Orthorhombic Co3Ni3Al5Ge from first principles

This crystal was built from Co6Al5Ge (Cmmm) by making a 1 + 1 superlattice of Co and Ru (001) planes (on the ordered crystal's own axes), then replacing Ru by Ni.

Method
Structure relaxed by r2SCAN in the program VASP. Relaxed separately: PBEsol (VASP) and the machine-learned potential MACE-MPA-0.

Computing times, on virtual CPUs of a shared Intel Xeon server
Method | k-points | One run
r2SCAN (VASP) | 8×6×8 | not given
r2SCAN (GPAW) | 8×6×8 | 35 min on 8 CPUs
PBEsol (VASP) | 8×6×8 | not given
MACE-MPA-0 | n/a | under 1 s on 1 CPU
PBEsol+DMFT (w2dynamics) | 10×6×10 | not given
One run is the wall time to compute the 12-atom cell from scratch, at fixed geometry with those k-points, plus any analysis of its bands, orbitals and charges, which differs between methods. DMFT's k-points and times are for primitive cells, which can have fewer atoms, and one run covers its bands and all the iterations of its loop.

r2SCAN tends to overstate a metal's moments. The spins were started parallel, and another order may lie lower.

Structure
The crystal is orthorhombic (Cmm2). Its primitive cell in fractional coordinates:
a, b, c = 4.065, 5.631, 6.433 Å; α, β, γ = 90°, 108.42°, 90°
Al 0.5 0.0032 0
Al 0.1674 0.0046 0.3348
Al 0.8326 0.0046 0.6652
Al 0.1701 0.4959 0.3402
Al 0.8299 0.4959 0.6598
Ni 0 0.7464 0
Ni 0.3355 0.749 0.671
Ni 0.6645 0.749 0.329
Co 0 0.2553 0
Co 0.6647 0.2515 0.3293
Co 0.3353 0.2515 0.6707
Ge 0.5 0.4931 0

Properties
Property | Method and value
Formation energy (eV/atom) | r2SCAN gives −0.550, PBEsol gives −0.574, MACE-MPA-0 gives −0.543
Spin moment per atom (μB) | r2SCAN gives 0.22, PBEsol gives 0.13
Volume per atom (Å³) | r2SCAN gives 11.64, PBEsol gives 11.57, MACE-MPA-0 gives 11.86
Bulk modulus (GPa) | MACE-MPA-0 gives 178

It has no band gap in r2SCAN, and the states at the Fermi level are mainly Ni d and Co d. OFR2 in the program VASP has no result, as it failed a test of convergence. Dynamical mean-field theory (PBEsol+DMFT in w2dynamics; U = 7.3 eV and J = 0.88 eV on Co d; U = 8.5 eV and J = 0.93 eV on Ni d) describes the paramagnet at 600 K. Such results depend on U and J. The paramagnet is a Fermi liquid. It has a mass enhancement of 1.5 and no large unscreened d moment.

Stability
At 0 K, MACE-MPA-0 finds no imaginary vibration in a supercell of 24 atoms.